Relaxed structures: CaMn7O12

The amount of F in CaMn7O12 was varied, by putting it in place of one O atom in cells of 40 and 20 atoms. In each cell the atoms and the lattice relaxed.

CaMn7O12 (Im-3), spin-polarized, not the ground state, relaxed in r2SCAN:
{"group": "Im-3", "cell": {"a": 7.358}, "sites": [["Ca", "2a", 0, 0, 0], ["Mn", "6b", 0, 0, 0.5], ["Mn", "8c", 0.25, 0.25, 0.25], ["O", "24g", 0, 0.3089, 0.1785]]}

F substituting for O in CaMn7O12 (Im-3), 4.17% F, spin-polarized, not the ground state, relaxed in r2SCAN:
40
Lattice="0.0119 7.3647 -0.0009 7.3784 0.0119 -0.0009 0.0009 0.0009 -7.4364" pbc="T T T"
O 2.283 1.284 -7.432
O 2.264 6.018 -7.437
O 5.087 6.057 -7.433
Mn 3.626 7.293 -7.392
O 7.376 2.278 -6.138
O 7.383 5.098 -6.127
O 2.379 3.69 -6.028
O 5.008 3.683 -6.042
Mn 1.85 1.845 -5.581
Mn 1.843 5.513 -5.57
Mn 5.551 5.536 -5.583
Mn 5.569 1.878 -5.509
O 6.077 0.017 -5.143
O 3.71 1.405 -5.059
O 3.7 5.97 -5.057
O 1.332 7.358 -5.139
Mn 3.686 0.006 -3.725
O 1.422 2.388 -3.737
O 5.999 2.422 -3.729
Mn 0.031 3.709 -3.734
Ca 3.674 3.704 -3.725
O 1.428 5.007 -3.732
O 6.001 5.024 -3.735
Mn 0.022 7.324 -3.725
O 3.712 1.418 -2.408
O 3.703 5.96 -2.409
O 6.077 0.018 -2.307
O 1.335 7.357 -2.313
Mn 1.856 1.842 -1.87
Mn 5.566 1.876 -1.943
Mn 1.849 5.516 -1.881
Mn 5.546 5.539 -1.869
O 2.381 3.69 -1.427
O 5.01 3.682 -1.407
O 7.376 2.274 -1.32
O 7.382 5.101 -1.331
F 5.095 1.268 -0.004
Mn 7.372 3.69 -0.013
Mn 3.684 3.766 -0.008
Ca 0.082 7.334 -0.011

F substituting for O in CaMn7O12 (Im-3), 4.17% F, spin-polarized, not the ground state, relaxed in PBEsol:
40
Lattice="0.0138 7.3127 0.0001 7.3266 0.0138 -0.0002 0.0002 -0.0001 -7.3749" pbc="T T T"
Mn 3.599 7.234 -7.354
O 7.329 2.257 -6.081
O 7.336 5.069 -6.068
O 2.364 3.662 -5.969
O 4.977 3.663 -5.982
Mn 1.839 1.831 -5.534
Mn 5.531 1.867 -5.46
Mn 1.833 5.475 -5.523
Mn 5.512 5.498 -5.535
O 6.031 0.015 -5.108
O 1.326 7.307 -5.103
O 3.682 1.407 -5.016
O 3.672 5.922 -5.016
Mn 3.653 0.009 -3.695
O 1.422 2.372 -3.696
O 5.95 2.404 -3.695
Mn 0.033 3.686 -3.695
Ca 3.648 3.678 -3.694
O 1.426 4.98 -3.695
O 5.949 4.995 -3.695
Mn 0.023 7.257 -3.694
O 3.682 1.413 -2.382
O 3.673 5.917 -2.382
O 6.031 0.015 -2.28
O 1.328 7.307 -2.285
Mn 1.842 1.829 -1.855
Mn 5.529 1.867 -1.929
Mn 1.837 5.477 -1.866
Mn 5.509 5.5 -1.853
O 2.364 3.662 -1.419
O 4.978 3.662 -1.405
O 7.329 2.256 -1.31
O 0.009 5.057 -1.321
O 2.254 1.27 -0.005
F 5.064 1.258 -0.006
Mn 7.331 3.666 -0.009
Mn 3.661 3.759 -0.006
O 2.241 5.963 -0.005
O 5.057 6.003 -0.005
Ca 0.085 7.28 -0.008

F substituting for O in CaMn7O12 (Im-3), 8.33% F, spin-polarized, not the ground state, relaxed in r2SCAN:
20
Lattice="-3.686 3.6755 3.7615 3.686 -3.6755 3.7615 3.7077 3.6967 -3.7615" pbc="T T T"
Mn 1.859 1.856 -1.882
O 2.395 3.712 -1.429
O 2.309 1.31 0
F 5.115 1.284 0
O -0.004 2.268 1.319
O 0.023 5.096 1.333
O 2.395 3.712 1.429
Mn -1.829 1.853 1.941
Mn 1.859 1.856 1.882
O 3.682 -1.408 2.442
O 1.314 -0.014 2.355
O 3.709 1.421 2.429
Mn -0.007 0.048 3.762
Mn 3.675 0.007 3.762
O -1.41 2.384 3.762
O 1.398 2.392 3.762
Mn -0.044 3.64 3.761
Ca -3.632 3.666 3.762
O 1.314 -0.014 5.168
Mn -1.829 1.853 5.582

F substituting for O in CaMn7O12 (Im-3), 8.33% F, spin-polarized, not the ground state, relaxed in PBEsol:
20
Lattice="-3.6643 3.6524 3.7265 3.6643 -3.6524 3.7265 3.6859 3.6735 -3.7265" pbc="T T T"
Mn 1.848 1.845 -1.863
O 2.383 3.683 -1.423
O 2.278 1.297 0
F 5.095 1.28 0
O -0.005 2.255 1.314
O 0.024 5.07 1.324
O 2.383 3.683 1.423
Mn -1.816 1.844 1.925
Mn 1.848 1.845 1.863
O 1.308 -0.007 2.322
O 3.659 -1.398 2.413
O 3.688 1.417 2.402
Mn 3.653 0.012 3.726
Mn -0.005 0.055 3.726
O -1.416 2.352 3.726
O 1.398 2.369 3.726
Ca -3.612 3.64 3.726
Mn -0.045 3.613 3.726
O 1.308 -0.007 5.131
Mn -1.816 1.844 5.528
